Relaxed structures: CdHgSe2

In CdHgSe2, every Se atom was replaced by S or Te. Each began in the structure of CdHgSe2, and the atoms and the lattice relaxed within its symmetry.

CdHgS2 (Pmn21), relaxed in PBE:
{"group": "Pmn2_1", "cell": {"a": 4.221, "b": 7.291, "c": 6.878}, "sites": [["Cd", "2a", 0, 0.4176, 0.0009], ["Hg", "2a", 0, 0.0849, 0.4988], ["S", "2a", 0, 0.0853, 0.877], ["S", "2a", 0, 0.4206, 0.375]]}

CdHgTe2 (Pmn21), relaxed in PBE:
{"group": "Pmn2_1", "cell": {"a": 4.688, "b": 8.11, "c": 7.697}, "sites": [["Cd", "2a", 0, 0.4171, 0.0008], ["Hg", "2a", 0, 0.0839, 0.5012], ["Te", "2a", 0, 0.084, 0.8755], ["Te", "2a", 0, 0.4182, 0.3742]]}

CdHgS2 (Pmn21), held on the lattice of CdHgSe2, relaxed in PBE:
{"group": "Pmn2_1", "cell": {"a": 4.405, "b": 7.621, "c": 7.207}, "sites": [["Cd", "2a", 0, 0.4177, 0.0016], ["Hg", "2a", 0, 0.0837, 0.4964], ["S", "2a", 0, 0.0861, 0.8778], ["S", "2a", 0, 0.4203, 0.376]]}
